Relaxed structures: In2TeSe

In In2TeSe, every In atom was replaced by Al or Ga. Each began in the structure of In2TeSe, and the atoms and the lattice relaxed within its symmetry.

In2TeSe (P-3m1), relaxed in rev-vdW-DF2 (Quantum ESPRESSO):
{"group": "P-3m1", "cell": {"a": 4.203, "c": 17.339}, "sites": [["In", "2d", "1/3", "2/3", 0.6816], ["In", "2d", "1/3", "2/3", 0.8431], ["Se", "2d", "1/3", "2/3", 0.0886], ["Te", "2d", "1/3", "2/3", 0.4028]]}

In2TeSe (P-3m1), relaxed in BEEF-vdW (VASP):
{"group": "P-3m1", "cell": {"a": 4.283, "c": 18.403}, "sites": [["In", "2d", "1/3", "2/3", 0.6836], ["In", "2d", "1/3", "2/3", 0.8389], ["Se", "2d", "1/3", "2/3", 0.0963], ["Te", "2d", "1/3", "2/3", 0.3961]]}

In2TeSe (P-3m1), relaxed in vdW-DF-cx (SIESTA):
{"group": "P-3m1", "cell": {"a": 4.198, "c": 17.056}, "sites": [["In", "2d", "1/3", "2/3", 0.6807], ["In", "2d", "1/3", "2/3", 0.8449], ["Se", "2d", "1/3", "2/3", 0.0837], ["Te", "2d", "1/3", "2/3", 0.4066]]}

Al2TeSe (P-3m1), relaxed in r2SCAN+D3(BJ) (VASP):
{"group": "P-3m1", "cell": {"a": 3.911, "c": 16.884}, "sites": [["Al", "2d", "1/3", "2/3", 0.6868], ["Al", "2d", "1/3", "2/3", 0.8385], ["Se", "2d", "1/3", "2/3", 0.0989], ["Te", "2d", "1/3", "2/3", 0.3927]]}

Al2TeSe (P-3m1), relaxed in rev-vdW-DF2 (Quantum ESPRESSO):
{"group": "P-3m1", "cell": {"a": 3.934, "c": 16.909}, "sites": [["Al", "2d", "1/3", "2/3", 0.6855], ["Al", "2d", "1/3", "2/3", 0.8382], ["Se", "2d", "1/3", "2/3", 0.098], ["Te", "2d", "1/3", "2/3", 0.3951]]}

Al2TeSe (P-3m1), relaxed in LDA (VASP):
{"group": "P-3m1", "cell": {"a": 3.876, "c": 16.535}, "sites": [["Al", "2d", "1/3", "2/3", 0.6852], ["Al", "2d", "1/3", "2/3", 0.8395], ["Se", "2d", "1/3", "2/3", 0.095], ["Te", "2d", "1/3", "2/3", 0.3973]]}

Al2TeSe (P-3m1), relaxed in BEEF-vdW (VASP):
{"group": "P-3m1", "cell": {"a": 3.974, "c": 17.797}, "sites": [["Al", "2d", "1/3", "2/3", 0.6894], ["Al", "2d", "1/3", "2/3", 0.8344], ["Se", "2d", "1/3", "2/3", 0.105], ["Te", "2d", "1/3", "2/3", 0.3868]]}

Al2TeSe (P-3m1), relaxed in vdW-DF-cx (SIESTA):
{"group": "P-3m1", "cell": {"a": 3.927, "c": 16.774}, "sites": [["Al", "2d", "1/3", "2/3", 0.6852], ["Al", "2d", "1/3", "2/3", 0.8386], ["Se", "2d", "1/3", "2/3", 0.0954], ["Te", "2d", "1/3", "2/3", 0.3971]]}

Ga2TeSe (P-3m1), relaxed in r2SCAN+D3(BJ) (VASP):
{"group": "P-3m1", "cell": {"a": 3.917, "c": 16.503}, "sites": [["Ga", "2d", "1/3", "2/3", 0.6883], ["Ga", "2d", "1/3", "2/3", 0.8353], ["Se", "2d", "1/3", "2/3", 0.0991], ["Te", "2d", "1/3", "2/3", 0.392]]}

Ga2TeSe (P-3m1), relaxed in rev-vdW-DF2 (Quantum ESPRESSO):
{"group": "P-3m1", "cell": {"a": 3.953, "c": 16.53}, "sites": [["Ga", "2d", "1/3", "2/3", 0.6876], ["Ga", "2d", "1/3", "2/3", 0.8356], ["Se", "2d", "1/3", "2/3", 0.0985], ["Te", "2d", "1/3", "2/3", 0.3933]]}

Ga2TeSe (P-3m1), relaxed in LDA (VASP):
{"group": "P-3m1", "cell": {"a": 3.878, "c": 16.067}, "sites": [["Ga", "2d", "1/3", "2/3", 0.6869], ["Ga", "2d", "1/3", "2/3", 0.8364], ["Se", "2d", "1/3", "2/3", 0.0958], ["Te", "2d", "1/3", "2/3", 0.396]]}

Ga2TeSe (P-3m1), relaxed in BEEF-vdW (VASP):
{"group": "P-3m1", "cell": {"a": 4.016, "c": 17.466}, "sites": [["Ga", "2d", "1/3", "2/3", 0.6905], ["Ga", "2d", "1/3", "2/3", 0.8331], ["Se", "2d", "1/3", "2/3", 0.104], ["Te", "2d", "1/3", "2/3", 0.3864]]}

Ga2TeSe (P-3m1), relaxed in vdW-DF-cx (SIESTA):
{"group": "P-3m1", "cell": {"a": 3.953, "c": 16.322}, "sites": [["Ga", "2d", "1/3", "2/3", 0.6866], ["Ga", "2d", "1/3", "2/3", 0.8369], ["Se", "2d", "1/3", "2/3", 0.0942], ["Te", "2d", "1/3", "2/3", 0.3972]]}
